Crystal record: CeBrCl2 (Pm)

This crystal was built from LaBr3 (P63/m) by replacing 66.7% of the Br by Cl in an ordered pattern, then replacing La by Ce.

The geometry is from PBEsol (VASP, 500 eV cutoff) under symmetry constraints. Values from the machine-learned potential PET-OMat-S follow a separate relaxation.

Computing times, on virtual CPUs of a shared server
Method | k-points | One run
PBEsol (VASP) | 6×6×9 | 5.1 min on 16 CPUs
PET-OMat-S | n/a | under 1 s on 1 CPU
One run is the wall time to compute the 8-atom cell from scratch, at fixed geometry with those k-points, plus any analysis of its bands, orbitals and charges, which differs between methods.

The density of states is a broadened average over interpolated bands, and can be 20% or more from the value at the Fermi level itself. PBEsol often misses the gap of magnetic compounds like this one. The formation energy's elemental references include the Br2 molecule. PBEsol: Without U the 4f levels lie too near the Fermi level. The spins were started parallel, and another order may lie lower.

data_CeBrCl2
_symmetry_space_group_name_H-M 'Pm'
_symmetry_Int_Tables_number 6
_cell_length_a 7.482
_cell_length_b 4.245
_cell_length_c 7.578
_cell_angle_alpha 90
_cell_angle_beta 118.72
_cell_angle_gamma 90
loop_
_atom_site_label
_atom_site_fract_x
_atom_site_fract_y
_atom_site_fract_z
Cl1 0.0828 0.5 0.6863
Cl2 0.7011 0 0.6092
Br1 0.9209 0 0.2834
Cl3 0.3205 0.5 0.4104
Cl4 0.6015 0.5 0.9128
Br2 0.3654 0 0.0868
Ce1 0.669 0.5 0.3391
Ce2 0.3389 0 0.672

At 0 K, PET-OMat-S finds no imaginary vibration in a supercell of 16 atoms.

Property | Method and value
Formation energy (eV/atom) | PBEsol gives −2.171, PET-OMat-S gives −2.310
Spin moment per atom (μB) | PBEsol gives 0.25
Volume per atom (Å³) | PBEsol gives 26.38, PET-OMat-S gives 28.34
Bulk modulus (GPa) | PET-OMat-S gives 28
Density of states at E_F (states/eV per atom) | PBEsol gives 1.78

It has no band gap in PBEsol, and the states at the Fermi level are mainly Ce f.